Cr4N (Fdd2)

The starting structure is a calculated one from the Alexandria database (agm003298096).

Our DFT code relaxed the cell in PBEsol, with our DFT code's soft PAW datasets, plane waves to 420 eV, Gaussian smearing of 0.1 eV. That geometry also served for the hybrid HSE06 (our DFT code). A copy was also relaxed with the machine-learned potential PET-OMat-S.

Computing times, on virtual CPUs of a shared AMD EPYC server
Method | k-points | One run
PBEsol (our DFT code) | 8×8×8 | 58 s on 1 CPU
r2SCAN (VASP) | 8×8×8 | not given
HSE06 (our DFT code) | 8×8×8 | 78 s on 8 CPUs
HISS (our DFT code) | 8×8×8 | 5.7 min on 8 CPUs
HSE06 (VASP) | 5×5×5 | not given
PET-OMat-S | n/a | under 1 s on 1 CPU
PBEsol+DMFT (w2dynamics) | 8×8×8 | not given
One run is the wall time to compute the 10-atom cell from scratch, at fixed geometry with those k-points, plus any analysis of its bands, orbitals and charges, which differs between methods. DMFT's k-points and times are for primitive cells, which can have fewer atoms, and one run covers its bands and all the iterations of its loop.

The properties listed below are for a state with no moment on Cr. HSE06 tends to make a metal's bands too wide and its moments too large, so a GGA is often nearer to measurement. The density of states is a broadened average over interpolated bands, and can be 20% or more from the value at the Fermi level itself.

Property | Method and value
Formation energy (eV/atom) | PBEsol gives −0.222, PET-OMat-S gives −0.175
Volume per atom (Å³) | PBEsol gives 10.20, PET-OMat-S gives 10.46
Bulk modulus (GPa) | PBEsol gives 289, PET-OMat-S gives 249
Density of states at E_F (states/eV per atom) | PBEsol gives 1.07, HSE06 gives 0.57

It has no band gap in PBEsol, and the states at the Fermi level are mainly Cr d. It has none in HSE06 or HISS either. r2SCAN in the program VASP disagrees on the formation energy, giving 0.100 eV/atom. Dynamical mean-field theory (PBEsol+DMFT in w2dynamics; U = 5.7 eV and J = 0.7 eV on Cr d; a static U of 6 eV on N p) describes the paramagnet at 600 K. Such results depend on U and J, and some true Mott insulators stay metals. The paramagnet is a Fermi liquid. It has a mass enhancement of 1.5 and no large unscreened d moment.

At 0 K, PBEsol finds no imaginary vibration at the zone centre.

The crystal is orthorhombic (Fdd2). Its primitive cell in JSON:
{"lattice_angstrom": [[0.0, 4.6107, 2.6084], [4.2407, 0.0, 2.6084], [4.2407, 4.6107, 0.0]], "species": ["N", "N", "Cr", "Cr", "Cr", "Cr", "Cr", "Cr", "Cr", "Cr"], "fractional": [[0.5063, 0.5063, 0.4937], [0.7563, 0.7563, 0.7437], [0.7135, 0.2873, 0.949], [0.2873, 0.7135, 0.0501], [0.1999, 0.301, 0.9627], [0.301, 0.1999, 0.5365], [0.2268, 0.8123, 0.4317], [0.8123, 0.2268, 0.5292], [0.7208, 0.8183, 0.4377], [0.8183, 0.7208, 0.0232]]}